Relaxed structures: Bi2Se

The amount of Mo in Bi2Se was varied, by putting it in place of one Bi atom (site 2 of 4) in cells of 36 and 12 atoms. In each cell the atoms and the lattice relaxed.

Mo substituting for Bi (site 2 of 4) in Bi2Se (P-3m1), 4.17% Mo, relaxed in PBEsol (VASP) (doubtful: the cells may be in different spin or electronic states, so their differences needn't come from the stated change):
{"group": "P31m", "cell": {"a": 7.25, "c": 23.556}, "sites": [["Bi", "1a", 0, 0, 0.4637], ["Bi", "1a", 0, 0, 0.9433], ["Bi", "2b", "1/3", "2/3", 0.4614], ["Bi", "2b", "1/3", "2/3", 0.7067], ["Bi", "2b", "1/3", "2/3", 0.9459], ["Bi", "3c", 0, 0.3313, 0.052], ["Bi", "3c", 0, 0.3338, 0.2956], ["Bi", "3c", 0, 0.3369, 0.5414], ["Bi", "3c", 0, 0.6631, 0.8668], ["Bi", "3c", 0, 0.6657, 0.1321], ["Mo", "1a", 0, 0, 0.7021], ["Se", "1a", 0, 0, 0.2211], ["Se", "2b", "1/3", "2/3", 0.2227], ["Se", "3c", 0, 0.2947, 0.7668], ["Se", "3c", 0, 0.6649, 0.366], ["Se", "3c", 0, 0.7102, 0.6451]]}
